Crystal record: BeZnSnPbBi4 (I-4)

BeZnSnPbBi4 was derived from BeZnSn2As4 (I-4) by replacing 50% of the Sn by Pb in an ordered pattern, then replacing As by Bi.

Method
We optimised the atoms and lattice with plane-wave r2SCAN in our DFT code, keeping the symmetry. For comparison we relaxed it with PBEsol (our DFT code), the machine-learned potential PET-OMat-S and the hybrid HISS (our DFT code).

Computing times, on virtual CPUs of a shared Intel Xeon server
Method | k-points | One run
r2SCAN (our DFT code) | 9×9×9 | 3 min on 4 CPUs
r2SCAN (VASP) | 9×9×9 | not given
PBEsol (our DFT code) | 9×9×9 | 7.9 min on 4 CPUs
r2SCAN+SOC (our DFT code) | 9×9×9 | 9.9 min on 4 CPUs
HSE06 (our DFT code) | 9×9×9 | 4.3 min on 16 CPUs
HISS (our DFT code) | 9×9×9 | 2.5 min on 16 CPUs
PET-OMat-S | n/a | 1 s on 1 CPU
One run is the wall time to compute the 8-atom cell from scratch, at fixed geometry with those k-points, plus any analysis of its bands, orbitals and charges, which differs between methods.

HISS tends to make a metal's bands too wide and its moments too large, so a GGA is often nearer to measurement. HISS is a doubly range-separated hybrid on PBE, with exact exchange only at middle range. The density of states is a broadened average over interpolated bands, and can be 20% or more from the value at the Fermi level itself.

Properties
Formation energy (eV/atom): r2SCAN gives 0.129, PBEsol gives 0.201, PET-OMat-S gives 0.183
Volume per atom (Å³): r2SCAN gives 33.38, PBEsol gives 32.73, PET-OMat-S gives 34.55, HISS gives 32.66
Bulk modulus (GPa): PET-OMat-S gives 35
Density of states at E_F (states/eV per atom): r2SCAN gives 0.13, PBEsol gives 0.19, HISS gives 0.05

It has no band gap in r2SCAN, and the states at the Fermi level are mainly Bi p. It has none in HSE06 or HISS either. VdW-DF2 in the program VASP disagrees on the volume per atom, giving 37.81 Å³.

Stability
At 0 K, PET-OMat-S finds no imaginary vibration in a supercell of 64 atoms. In r2SCAN it is unstable against its elements.

Structure
The crystal is tetragonal (I-4). Its primitive cell in POSCAR format:
BeZnSnPbBi4
1.0
-3.2072 3.2072 6.491
3.2072 -3.2072 6.491
3.2072 3.2072 -6.491
Be Zn Bi Pb Sn
1 1 4 1 1
Direct
0 0 0
0.25 0.75 0.5
0.9192 0.3542 0.0281
0.6458 0.674 0.565
0.326 0.891 0.9719
0.109 0.0808 0.435
0.5 0.5 0
0.75 0.25 0.5